Relaxed structures: Zn2SeTe

Films of Zn2SeTe with (11-20) faces were cut to different thicknesses. Each has the bulk's composition, and bare surfaces. Indices refer to the conventional cell of the ordered crystal (R3m). On the cubic axes of the simpler crystal in which Se and Te aren't told apart, (11-20) is of the type {110}. The in-plane lattice was held at the bulk's, and all atoms relaxed.

Zn2SeTe (R3m), relaxed in LDA (SIESTA):
{"group": "R3m", "cell": {"a": 4.139, "c": 20.298}, "sites": [["Se", "3a", 0, 0, 0.6244], ["Te", "3a", 0, 0, 0.1258], ["Zn", "3a", 0, 0, 0.2554], ["Zn", "3a", 0, 0, 0.7444]]}

The (11-20) surface of Zn2SeTe (R3m), 4.1 Å film, relaxed in r2SCAN (VASP):
8
Lattice="7.2165 -0.0006 0 -2.4093 6.8095 0 0 0 15.0693" pbc="T T F"
Te 3.426 2.686 6.153
Se -1.391 6.087 6.451
Zn 1.342 1.543 7.199
Zn 3.831 5.004 7.246
Zn 5.035 1.599 7.823
Zn 0.138 4.948 7.871
Se -0.186 2.682 8.618
Te 2.221 6.091 8.916

The (11-20) surface of Zn2SeTe (R3m), 4.1 Å film, relaxed in LDA (SIESTA):
8
Lattice="7.1765 0.0049 0 -2.3908 6.7571 0 0 0 15.0693" pbc="T T F"
Te 3.405 2.667 6.128
Se -1.378 6.041 6.388
Zn 1.334 1.533 7.229
Zn 3.819 4.971 7.262
Zn 5.014 1.592 7.808
Zn 0.139 4.911 7.84
Se -0.183 2.663 8.682
Te 2.209 6.046 8.942

The (11-20) surface of Zn2SeTe (R3m), 6.2 Å film, relaxed in r2SCAN (VASP):
12
Lattice="7.2165 -0.0006 0 -2.4093 6.8095 0 0 0 17.1386" pbc="T T F"
Te 3.595 2.536 6.222
Se -1.235 6.005 6.449
Zn 3.868 4.999 6.882
Zn 1.335 1.533 6.99
Zn 4.679 1.897 8.569
Se -0.151 2.66 8.569
Zn -0.268 5.192 8.569
Te 2.238 6.064 8.569
Zn 1.335 1.533 10.148
Zn 3.868 4.999 10.257
Se -1.235 6.005 10.689
Te 3.595 2.536 10.917

The (11-20) surface of Zn2SeTe (R3m), 6.2 Å film, relaxed in LDA (SIESTA):
12
Lattice="7.1765 0.0049 0 -2.3908 6.7571 0 0 0 17.1386" pbc="T T F"
Te 3.594 2.499 6.212
Se -1.194 5.945 6.421
Zn 3.86 4.959 6.916
Zn 1.321 1.529 7.011
Zn 4.633 1.909 8.569
Se -0.174 2.66 8.569
Zn -0.291 5.168 8.569
Te 2.21 6.034 8.569
Zn 1.321 1.529 10.128
Zn 3.86 4.959 10.222
Se -1.194 5.945 10.717
Te 3.594 2.499 10.926

The (11-20) surface of Zn2SeTe (R3m), 8.3 Å film, relaxed in r2SCAN (VASP):
16
Lattice="7.2165 -0.0006 0 -2.4093 6.8095 0 0 0 19.2079" pbc="T T F"
Te 3.579 2.549 6.102
Se -1.223 5.996 6.485
Zn 3.904 4.947 6.975
Zn 1.395 1.522 7.055
Zn 4.77 1.836 8.327
Zn -0.196 5.132 8.514
Se -0.11 2.623 8.6
Te 2.298 6.034 8.657
Te 3.502 2.629 10.551
Se -1.314 6.028 10.608
Zn 1.008 1.727 10.694
Zn 3.565 5.241 10.881
Zn 5.108 1.542 12.233
Zn 0.191 4.927 12.153
Se -0.018 2.592 12.722
Te 2.374 5.954 13.106

The (11-20) surface of Zn2SeTe (R3m), 8.3 Å film, relaxed in LDA (SIESTA):
16
Lattice="7.1765 0.0049 0 -2.3908 6.7571 0 0 0 19.2079" pbc="T T F"
Te 3.562 2.524 6.081
Se -1.195 5.938 6.447
Zn 3.898 4.897 7.042
Zn 1.407 1.501 7.123
Zn 4.74 1.84 8.298
Zn -0.208 5.106 8.496
Se -0.12 2.615 8.635
Te 2.276 6.004 8.698
Te 3.471 2.625 10.51
Se -1.315 5.994 10.573
Zn 0.987 1.727 10.712
Zn 3.544 5.218 10.91
Zn 0.211 4.879 12.085
Zn 5.093 1.518 12.166
Se 0 2.559 12.761
Te 2.367 5.902 13.126
